Relaxed structures: Al3P2Sb

One point defect at a time was put into Al3P2Sb: Al vacancy (next to 2 P and 2 Sb); P vacancy; Sb-on-P antisite. The perfect cell has 54 atoms. Its lattice was held, and the atoms relaxed.

Al3P2Sb (Imm2), relaxed in r2SCAN:
{"group": "Imm2", "cell": {"a": 4.031, "b": 12.096, "c": 5.7}, "sites": [["Al", "2a", 0, 0, 0.0373], ["Al", "4d", 0, 0.3201, 0.982], ["P", "4d", 0, 0.1697, 0.2508], ["Sb", "2b", 0, 0.5, 0.2471]]}

A neutral Al vacancy (next to 2 P and 2 Sb) in Al3P2Sb (Imm2), 54-atom cell, relaxed in r2SCAN:
{"group": "Imm2", "cell": {"a": 12.093, "b": 12.096, "c": 17.1}, "sites": [["Al", "2a", 0, 0, 0.347], ["Al", "2a", 0, 0, 0.6763], ["Al", "4c", 0.1669, 0.5, 0.1814], ["Al", "4c", 0.167, 0.5, 0.8458], ["Al", "4c", 0.1843, 0.5, 0.513], ["Al", "4d", 0, 0.318, 0.9964], ["Al", "4d", 0, 0.322, 0.3293], ["Al", "4d", 0, 0.3235, 0.6556], ["Al", "8e", 0.1607, 0.1789, 0.8265], ["Al", "8e", 0.1614, 0.1834, 0.1612], ["Al", "8e", 0.1689, 0.1806, 0.4929], ["P", "4d", 0, 0.17, 0.4176], ["P", "4d", 0, 0.1714, 0.0845], ["P", "4d", 0, 0.1725, 0.7443], ["P", "8e", 0.1643, 0.33, 0.9161], ["P", "8e", 0.1685, 0.3324, 0.254], ["P", "8e", 0.1717, 0.3305, 0.5828], ["Sb", "2b", 0, 0.5, 0.0837], ["Sb", "2b", 0, 0.5, 0.4205], ["Sb", "2b", 0, 0.5, 0.747], ["Sb", "4c", 0.1277, 0, 0.9174], ["Sb", "4c", 0.166, 0, 0.248], ["Sb", "4c", 0.169, 0, 0.5808]]}

A neutral Al vacancy (next to 2 P and 2 Sb) in Al3P2Sb (Imm2), 54-atom cell, relaxed in PBEsol:
{"group": "Imm2", "cell": {"a": 12.066, "b": 12.071, "c": 17.053}, "sites": [["Al", "2b", 0, 0.5, 0.3227], ["Al", "2b", 0, 0.5, 0.6521], ["Al", "4c", 0.1766, 0, 0.8449], ["Al", "4c", 0.178, 0, 0.1707], ["Al", "4c", 0.1846, 0, 0.5015], ["Al", "4d", 0, 0.1659, 0.3179], ["Al", "4d", 0, 0.1674, 0.6527], ["Al", "4d", 0, 0.1851, 0.9873], ["Al", "8e", 0.1785, 0.339, 0.1732], ["Al", "8e", 0.1815, 0.3308, 0.5071], ["Al", "8e", 0.1836, 0.3413, 0.8401], ["P", "4c", 0.1613, 0.5, 0.9194], ["P", "4c", 0.1702, 0.5, 0.5819], ["P", "4c", 0.1728, 0.5, 0.2556], ["P", "8e", 0.1682, 0.1681, 0.2462], ["P", "8e", 0.1691, 0.1724, 0.9167], ["P", "8e", 0.1704, 0.1637, 0.5833], ["Sb", "2a", 0, 0, 0.0792], ["Sb", "2a", 0, 0, 0.4179], ["Sb", "2a", 0, 0, 0.7528], ["Sb", "4d", 0, 0.3307, 0.4196], ["Sb", "4d", 0, 0.3339, 0.7526], ["Sb", "4d", 0, 0.3735, 0.0816]]}

A neutral P vacancy in Al3P2Sb (Imm2), 54-atom cell, spin-polarized, relaxed in r2SCAN:
53
Lattice="-6.0467 6.0481 8.5498 6.0467 -6.0481 8.5498 6.0467 6.0481 -8.5498" pbc="T T T"
Al 6.047 6.043 -8.369
Sb 4.035 6.056 -4.3
Al 6.047 2.189 -2.948
Al 6.047 6.045 -2.638
Al 2.023 6.058 -2.637
P 2.02 8.144 -1.474
P 2.027 4.004 -1.418
P 6.047 4.001 -1.409
Al 4.034 3.884 -0.079
Al 8.06 3.884 -0.079
Al 4.046 -0.001 0.237
Al 8.047 -0.001 0.236
P 0 2.05 1.393
Sb 0 6.084 1.355
P 0 10.05 1.411
P 4.051 2.069 1.463
P 8.042 2.069 1.463
Sb 4.105 6.017 1.495
Al 2.002 2.177 2.728
Al 2.008 9.925 2.744
Al 6.047 2.279 2.866
Al -2.001 6.071 3.035
Al 2.001 6.071 3.035
Al 6.047 5.735 3.344
P -1.964 4.013 4.235
P 1.964 4.013 4.235
Sb 2.012 0.008 4.25
Sb 6.047 0.006 4.268
P -2.01 8.109 4.278
P 2.01 8.109 4.278
Al 4.006 3.909 5.464
Al 8.087 3.909 5.464
Al 4.032 -3.866 5.597
Al 8.062 -3.866 5.597
Al 0 3.876 5.614
Al 4.024 0.01 5.913
P 4.02 -2.044 7.132
P 0 2.047 7.134
P 4.027 2.096 7.076
Sb -4.021 6.032 7.078
Sb 4.021 6.032 7.078
Sb 0 6.059 7.114
Al 6.047 -2.164 8.43
Al 6.047 2.209 8.393
Al -2.008 2.159 8.459
Al 2.008 2.159 8.459
Sb 1.942 -0.031 10.044
P -2.014 3.984 9.987
P 2.014 3.984 9.987
Al 4.045 -3.871 11.277
Al 0 3.819 11.308
Al 4.038 3.877 11.294
P 0 1.97 12.841

A neutral P vacancy in Al3P2Sb (Imm2), 54-atom cell, spin-polarized, relaxed in PBEsol:
53
Lattice="-6.0353 6.0328 8.5263 6.0353 -6.0328 8.5263 6.0353 6.0328 -8.5263" pbc="T T T"
Al 6.035 6.031 -8.354
Sb 4.026 6.046 -4.293
Al 6.035 2.193 -2.942
Al 2.018 6.048 -2.626
Al 6.035 6.03 -2.631
P 2.016 8.142 -1.487
P 2.027 3.999 -1.409
P 6.035 3.995 -1.399
Al 4.028 3.878 -0.071
Al 8.042 3.878 -0.071
Al 4.042 -0.003 0.246
Al 8.028 -0.003 0.246
Sb 0 6.081 1.336
P 0 2.047 1.384
P 0 10.028 1.403
P 4.051 2.066 1.469
P 8.02 2.066 1.469
Sb 4.13 5.999 1.517
Al 1.996 2.181 2.715
Al 2.002 9.899 2.734
Al 6.035 2.29 2.881
Al -1.998 6.062 3.023
Al 1.998 6.062 3.023
Al 6.035 5.625 3.433
Sb 2.009 0.013 4.233
Sb 6.035 -0.006 4.25
P -1.958 4.011 4.221
P 1.958 4.011 4.221
P -2.006 8.092 4.27
P 2.006 8.092 4.27
Al 4.035 3.905 5.396
Al 8.035 3.905 5.396
Al 4.025 -3.852 5.582
Al 8.045 -3.852 5.582
Al 0 3.866 5.601
Al 4.017 0.015 5.9
P 4.019 2.109 7.039
Sb -4.007 6.008 7.047
Sb 4.007 6.008 7.047
P 4.008 -2.034 7.117
P 0 2.041 7.117
Sb 0 6.048 7.093
Al 6.035 2.218 8.35
Al 6.035 -2.156 8.401
Al -2.007 2.149 8.433
Al 2.007 2.149 8.433
Sb 1.906 -0.034 10.043
P -2.009 3.967 9.963
P 2.009 3.967 9.963
Al 4.039 -3.852 11.241
Al 0 3.779 11.278
Al 4.033 3.866 11.26
P 0 1.93 12.81

A neutral Sb-on-P antisite in Al3P2Sb (Imm2), 54-atom cell, relaxed in r2SCAN:
54
Lattice="-6.0467 6.0481 8.5498 6.0467 -6.0481 8.5498 6.0467 6.0481 -8.5498" pbc="T T T"
Al 6.047 6.037 -8.344
Sb 4.035 6.044 -4.29
Al 6.047 2.169 -2.95
Al 2.178 9.904 -2.855
Al 2.022 6.052 -2.637
P 2.016 4 -1.42
P 6.047 3.992 -1.423
P 2.037 8.076 -1.38
Al 4.033 3.869 -0.109
Al 8.06 3.869 -0.109
Al 4.022 -0.009 0.202
Al 8.072 -0.009 0.202
P 0 2.044 1.419
P 4.002 2.032 1.394
P 8.091 2.032 1.394
Sb 0 6.046 1.409
Sb 4.01 6.05 1.393
P 0 10.042 1.432
Al 6.047 2.053 2.619
Al 2.009 2.163 2.744
Al 2.017 9.92 2.747
Al -2.013 6.048 3.067
Al 2.013 6.048 3.067
Sb 2.012 -0.004 4.26
Sb 6.047 0.002 4.266
P -1.968 3.988 4.27
P 1.968 3.988 4.27
Sb 6.047 4.014 4.284
P -2.013 8.101 4.279
P 2.013 8.101 4.279
Al 4.023 -3.864 5.597
Al 8.07 -3.864 5.597
Al 0 3.864 5.602
Al 3.868 3.856 5.694
Al 0 0.001 5.918
Al 4.025 0.003 5.913
P 4.031 -2.048 7.129
P 0 2.049 7.14
Sb 0 6.04 7.109
Sb -4.023 6.062 7.115
Sb 4.023 6.062 7.115
P 4.01 2.028 7.17
Al 6.047 -2.177 8.447
Al -2.011 2.166 8.465
Al 2.011 2.166 8.465
Al 6.047 2.177 8.453
Sb 2.036 0.002 9.943
P -2.015 3.997 9.981
P 2.015 3.997 9.981
Al 4.037 -3.885 11.294
Al 0 3.91 11.3
Al 4.03 3.872 11.296
Al 0 0.189 11.523
P 0 2.131 12.844

A neutral Sb-on-P antisite in Al3P2Sb (Imm2), 54-atom cell, relaxed in PBEsol:
54
Lattice="-6.0353 6.0328 8.5263 6.0353 -6.0328 8.5263 6.0353 6.0328 -8.5263" pbc="T T T"
Al 6.035 6.021 -8.321
Sb 4.028 6.028 -4.28
Al 6.035 2.165 -2.943
Al 2.178 9.874 -2.849
Al 2.018 6.037 -2.628
P 2.012 3.991 -1.414
P 6.035 3.981 -1.417
P 2.033 8.054 -1.372
Al 4.026 3.856 -0.111
Al 8.045 3.856 -0.111
Al 4.013 -0.01 0.203
Al 8.058 -0.01 0.203
P 0 2.037 1.416
P 3.992 2.026 1.391
P 8.079 2.026 1.391
Sb 0 6.031 1.403
Sb 4.002 6.032 1.387
P 0 10.017 1.43
Al 6.035 2.053 2.606
Al 2.005 2.159 2.734
Al 2.013 9.891 2.737
Al -2.009 6.033 3.062
Al 2.009 6.033 3.062
Sb 2.008 -0.005 4.246
Sb 6.035 0.008 4.253
P -1.963 3.977 4.257
P 1.963 3.977 4.257
Sb 6.035 4.007 4.275
P -2.008 8.081 4.269
P 2.008 8.081 4.269
Al 4.015 -3.85 5.58
Al 8.056 -3.85 5.58
Al 0 3.849 5.586
Al 3.858 3.841 5.677
Al 0 0.001 5.905
Al 4.017 0.004 5.898
P 4.023 -2.042 7.112
P 0 2.043 7.124
Sb -4.016 6.047 7.09
Sb 0 6.024 7.088
Sb 4.016 6.047 7.09
P 4.003 2.021 7.154
Al 6.035 -2.174 8.422
Al -2.006 2.162 8.442
Al 2.006 2.162 8.442
Al 6.035 2.175 8.428
Sb 2.033 -0.001 9.914
P -2.011 3.986 9.957
P 2.011 3.986 9.957
Al 4.031 -3.874 11.26
Al 0 3.903 11.268
Al 4.022 3.858 11.263
Al 0 0.195 11.494
P 0 2.133 12.814
